Monoclinic Zr3CoBi from first principles

The starting structure is a calculated one from the Alexandria database (agm005841019).

We optimised the atoms and lattice with plane-wave r2SCAN in our DFT code, keeping the symmetry. For comparison we relaxed it with the hybrid HSE06 (our DFT code), PBEsol (our DFT code) and the machine-learned potential PET-OMat-S.

Computing times, on virtual CPUs of a shared AMD EPYC server
Method | k-points | One run
r2SCAN (our DFT code) | 5×8×5 | 2.1 min on 1 CPU
r2SCAN (VASP) | 5×8×5 | not given
PBEsol (our DFT code) | 5×8×5 | 91 s on 1 CPU
r2SCAN (our DFT code, second run) | 5×8×5 | 3.3 min on 2 CPUs
HSE06 (our DFT code) | 5×8×5 | 1.8 min on 8 CPUs
PET-OMat-S | n/a | under 1 s on 1 CPU
One run is the wall time to compute the 10-atom cell from scratch, at fixed geometry with those k-points, plus any analysis of its bands, orbitals and charges, which differs between methods.

The properties listed below are for a state with no moment on Co. HSE06 tends to make a metal's bands too wide and its moments too large, so a GGA is often nearer to measurement. The density of states is a broadened average over interpolated bands, and can be 20% or more from the value at the Fermi level itself.

Property | Method and value
Formation energy (eV/atom) | r2SCAN gives −0.350, HSE06 gives −0.283, PBEsol gives −0.394, PET-OMat-S gives −0.335
Volume per atom (Å³) | r2SCAN gives 21.25, HSE06 gives 21.00, PBEsol gives 20.60, PET-OMat-S gives 21.62
Bulk modulus (GPa) | PET-OMat-S gives 85
Density of states at E_F (states/eV per atom) | r2SCAN gives 0.79, HSE06 gives 0.57, PBEsol gives 0.84
Highest phonon at Γ (cm⁻¹) | PBEsol gives 294, PET-OMat-S gives 262

It has no band gap in r2SCAN, and the states at the Fermi level are mainly Zr d. It has none in HSE06 either.

At 0 K, PBEsol finds no imaginary vibration at the zone centre.

{"space_group": "P21/m (No. 11)", "abc_angstrom": [7.62, 3.991, 7.799], "angles": [90, 116.38, 90], "sites": [["Co", "2e", 0.0712, 0.75, 0.5817], ["Zr", "2e", 0.0343, 0.75, 0.2172], ["Zr", "2e", 0.6798, 0.25, 0.0943], ["Zr", "2e", 0.3139, 0.25, 0.5844], ["Bi", "2e", 0.3291, 0.25, 0.1985]]}